Relaxed structures: Ta3NbCo8

One point defect at a time was put into Ta3NbCo8: Ta vacancy (next to 12 Co, 2 Nb and 2 Ta); Ta vacancy (next to 12 Co and 4 Ta); Nb-on-Ta antisite (next to 12 Co and 4 Ta). The perfect cell has 24 atoms. Its lattice was held, and the atoms relaxed.

Ta3NbCo8 (P-4m2), spin-polarized, relaxed in r2SCAN:
{"group": "P-4m2", "cell": {"a": 4.779, "c": 6.762}, "sites": [["Co", "4j", 0, 0.2494, 0.1259], ["Co", "4k", 0.2492, 0.5, 0.3759], ["Nb", "1b", 0.5, 0.5, 0], ["Ta", "1d", 0, 0, 0.5], ["Ta", "2g", 0, 0.5, 0.752]]}

Ta3NbCo8 (P-4m2), spin-polarized, relaxed in PBEsol:
{"group": "P-4m2", "cell": {"a": 4.698, "c": 6.643}, "sites": [["Co", "4j", 0, 0.249, 0.1256], ["Co", "4k", 0.2495, 0.5, 0.3758], ["Nb", "1b", 0.5, 0.5, 0], ["Ta", "1d", 0, 0, 0.5], ["Ta", "2g", 0, 0.5, 0.7513]]}

A neutral Ta vacancy (next to 12 Co, 2 Nb and 2 Ta) in Ta3NbCo8 (P-4m2), 24-atom cell, spin-polarized, relaxed in r2SCAN:
{"group": "Fmm2", "cell": {"a": 9.559, "b": 9.559, "c": 13.524}, "sites": [["Co", "8c", 0, 0.1246, 0.3101], ["Co", "8c", 0, 0.1262, 0.8152], ["Co", "8d", 0.1237, 0, 0.9407], ["Co", "8d", 0.1254, 0, 0.4361], ["Co", "16e", 0.1243, 0.2482, 0.6864], ["Co", "16e", 0.2485, 0.1252, 0.5624], ["Nb", "8d", 0.2323, 0, 0.7427], ["Ta", "4a", 0, 0, 0.126], ["Ta", "8b", 0.25, 0.25, 0.3743], ["Ta", "8c", 0, 0.2319, 0.5073]]}

A neutral Ta vacancy (next to 12 Co, 2 Nb and 2 Ta) in Ta3NbCo8 (P-4m2), 24-atom cell, spin-polarized, relaxed in PBEsol:
{"group": "Fmm2", "cell": {"a": 9.396, "b": 9.396, "c": 13.287}, "sites": [["Co", "8c", 0, 0.1229, 0.3122], ["Co", "8c", 0, 0.1305, 0.8174], ["Co", "8d", 0.1226, 0, 0.9383], ["Co", "8d", 0.129, 0, 0.4344], ["Co", "16e", 0.1244, 0.2472, 0.1888], ["Co", "16e", 0.245, 0.1253, 0.0604], ["Nb", "8d", 0.2218, 0, 0.7369], ["Ta", "4a", 0, 0, 0.1275], ["Ta", "8b", 0.25, 0.25, 0.3742], ["Ta", "8c", 0, 0.2259, 0.5117]]}

A neutral Ta vacancy (next to 12 Co and 4 Ta) in Ta3NbCo8 (P-4m2), 24-atom cell, spin-polarized, relaxed in r2SCAN:
{"group": "I-42m", "cell": {"a": 6.759, "c": 13.524}, "sites": [["Co", "8i", 0.1238, 0.1238, 0.6843], ["Co", "8i", 0.1249, 0.1249, 0.1886], ["Co", "16j", 0.1237, 0.3722, 0.0612], ["Nb", "4d", 0, 0.5, 0.25], ["Ta", "2b", 0, 0, 0.5], ["Ta", "8i", 0.2332, 0.2332, 0.8811]]}

A neutral Ta vacancy (next to 12 Co and 4 Ta) in Ta3NbCo8 (P-4m2), 24-atom cell, spin-polarized, relaxed in PBEsol:
{"group": "I-42m", "cell": {"a": 6.644, "c": 13.287}, "sites": [["Co", "8i", 0.1223, 0.1223, 0.6866], ["Co", "8i", 0.1292, 0.1292, 0.1913], ["Co", "16j", 0.1217, 0.3711, 0.5638], ["Nb", "4d", 0, 0.5, 0.25], ["Ta", "2b", 0, 0, 0.5], ["Ta", "8i", 0.2245, 0.2245, 0.8867]]}

A neutral Nb-on-Ta antisite (next to 12 Co and 4 Ta) in Ta3NbCo8 (P-4m2), 24-atom cell, spin-polarized, relaxed in r2SCAN:
{"group": "I-42m", "cell": {"a": 6.759, "c": 13.524}, "sites": [["Co", "8i", 0.1246, 0.1246, 0.6869], ["Co", "8i", 0.1252, 0.1252, 0.1877], ["Co", "16j", 0.1247, 0.3743, 0.5623], ["Nb", "2a", 0, 0, 0], ["Nb", "4d", 0, 0.5, 0.25], ["Ta", "2b", 0, 0, 0.5], ["Ta", "8i", 0.2489, 0.2489, 0.8745]]}

A neutral Nb-on-Ta antisite (next to 12 Co and 4 Ta) in Ta3NbCo8 (P-4m2), 24-atom cell, spin-polarized, relaxed in PBEsol:
{"group": "I-42m", "cell": {"a": 6.644, "c": 13.287}, "sites": [["Co", "8i", 0.1243, 0.1243, 0.687], ["Co", "8i", 0.125, 0.125, 0.1878], ["Co", "16j", 0.1244, 0.3744, 0.5622], ["Nb", "2a", 0, 0, 0], ["Nb", "4d", 0, 0.5, 0.25], ["Ta", "2b", 0, 0, 0.5], ["Ta", "8i", 0.2486, 0.2486, 0.8747]]}
